Relaxed structures: GaBAs2

In GaBAs2, one Ga atom in 7 was replaced by Si, Cd or Sn. All runs used one cell of 28 atoms, in which the atoms and the lattice relaxed.

Si substituting for Ga in GaBAs2 (R3m), 1 in 7, relaxed in PBEsol (GPAW) (doubtful):
{"group": "R3", "cell": {"a": 9.716, "c": 18.489}, "sites": [["As", "3a", 0, 0, 0.0297], ["As", "3a", 0, 0, 0.5116], ["As", "9b", 0.046, 0.811, 0.6955], ["As", "9b", 0.0465, 0.8094, 0.1746], ["As", "9b", 0.1425, 0.4294, 0.5085], ["As", "9b", 0.1456, 0.4279, 0.0313], ["B", "3a", 0, 0, 0.141], ["B", "9b", 0.0465, 0.811, 0.8079], ["B", "9b", 0.1413, 0.4262, 0.1429], ["Ga", "9b", 0.0507, 0.8138, 0.3066], ["Ga", "9b", 0.1414, 0.4285, 0.6405], ["Si", "3a", 0, 0, 0.6441]]}

Cd substituting for Ga in GaBAs2 (R3m), 1 in 7, relaxed in PBEsol (GPAW) (doubtful):
{"group": "R3", "cell": {"a": 9.71, "c": 18.794}, "sites": [["As", "3a", 0, 0, 0.0705], ["As", "3a", 0, 0, 0.54], ["As", "9b", 0.0485, 0.2415, 0.2093], ["As", "9b", 0.0495, 0.2397, 0.7285], ["As", "9b", 0.1415, 0.7141, 0.537], ["As", "9b", 0.1434, 0.7161, 0.061], ["B", "3a", 0, 0, 0.4291], ["B", "9b", 0.0476, 0.238, 0.0995], ["B", "9b", 0.1414, 0.7152, 0.4282], ["Cd", "3a", 0, 0, 0.9393], ["Ga", "9b", 0.053, 0.2402, 0.5972], ["Ga", "9b", 0.1414, 0.7154, 0.9296]]}

Sn substituting for Ga in GaBAs2 (R3m), 1 in 7, relaxed in PBEsol (GPAW):
{"group": "R3", "cell": {"a": 9.806, "c": 18.657}, "sites": [["As", "3a", 0, 0, 0.0305], ["As", "3a", 0, 0, 0.5016], ["As", "9b", 0.0481, 0.8103, 0.1758], ["As", "9b", 0.051, 0.7988, 0.6994], ["As", "9b", 0.1412, 0.428, 0.0298], ["As", "9b", 0.143, 0.4285, 0.5086], ["B", "3a", 0, 0, 0.1417], ["B", "9b", 0.0479, 0.809, 0.8099], ["B", "9b", 0.1406, 0.4257, 0.1405], ["Ga", "9b", 0.0463, 0.8118, 0.3075], ["Ga", "9b", 0.1426, 0.4321, 0.6402], ["Sn", "3a", 0, 0, 0.6411]]}
